Crystal record: CdZn7S7Se (P3m1)

The starting structure is that of ZnS (P6_3mc), with 1/8 of the Zn replaced by Cd and 1/8 of the S replaced by Se in one ordered arrangement.

The geometry is from r2SCAN (VASP, 450 eV cutoff) under symmetry constraints. Single-point runs followed with the hybrid HSE06 (VASP). Values from PBEsol (VASP) follow a separate relaxation.

Computing times, on virtual CPUs of a shared Intel Xeon server
Method | k-points | One run
r2SCAN (VASP) | 7×7×1 | 4.9 min on 4 CPUs
PBEsol (VASP) | 7×7×1 | 3.9 min on 1 CPU
SCAN (VASP) | 7×7×1 | 35 min on 2 CPUs
mTASK (VASP) | 7×7×1 | 32 min on 2 CPUs
B3PW91 (VASP) | 4×4×1 | 5.4 min on 12 CPUs
HSE06 (VASP) | 4×4×1 | 7.7 min on 12 CPUs
One run is the wall time to compute the 16-atom cell from scratch, at fixed geometry with those k-points, plus any analysis of its bands, orbitals and charges, which differs between methods.

The formation energy's elemental references include the S8 molecule. Optical values are for the mean permittivity over polarisations, from direct transitions, broadened by 0.1 eV or more, and lack excitons, local fields and phonons. They have a k-mesh of their own (10×10×2), which can leave them a few per cent off. For HSE06 they come from the transitions of r2SCAN, all moved by the difference between the direct gaps, which can jump by a few tenths of an eV where that gap changes its k-point or its bands. The onset of absorption is not the band gap. In tests on known crystals, it was typically 23% too low in PBEsol and 8% too low in r2SCAN, but 9% too high with the hybrid HSE06.

Band gap (eV): r2SCAN gives 1.29, HSE06 gives 1.84, PBEsol gives 0.73
Formation energy (eV/atom): r2SCAN gives −0.920, PBEsol gives −0.751
Volume per atom (Å³): r2SCAN gives 20.57, PBEsol gives 20.21
Onset of strong absorption (10 per μm), in eV: r2SCAN gives 3.59, HSE06 gives 3.96, PBEsol gives 3.07

In r2SCAN the gap is direct; the valence edge is mainly Se p; the conduction edge is mainly Zn s and S s. mTASK in the program VASP disagrees on the band gap, giving 2.53 eV.

At 0 K, the machine-learned potential PET-MAD-S 1.6 finds no imaginary vibration in a supercell of 64 atoms.

The crystal is trigonal (P3m1). Its primitive cell in fractional coordinates:
a, b, c = 3.858, 3.858, 25.523 Å; α, β, γ = 90°, 90°, 120°
S 0 0 0.5869
S 0.6667 0.3333 0.9816
S 0.3333 0.6667 0.2237
S 0.6667 0.3333 0.345
S 0.3333 0.6667 0.466
S 0.6667 0.3333 0.7079
S 0 0 0.1027
Zn 0.3333 0.6667 0.7372
Zn 0.3333 0.6667 0.1323
Zn 0 0 0.0112
Zn 0.6667 0.3333 0.2534
Zn 0.3333 0.6667 0.3747
Zn 0 0 0.4956
Zn 0.6667 0.3333 0.6165
Se 0.3333 0.6667 0.8328
Cd 0.6667 0.3333 0.8829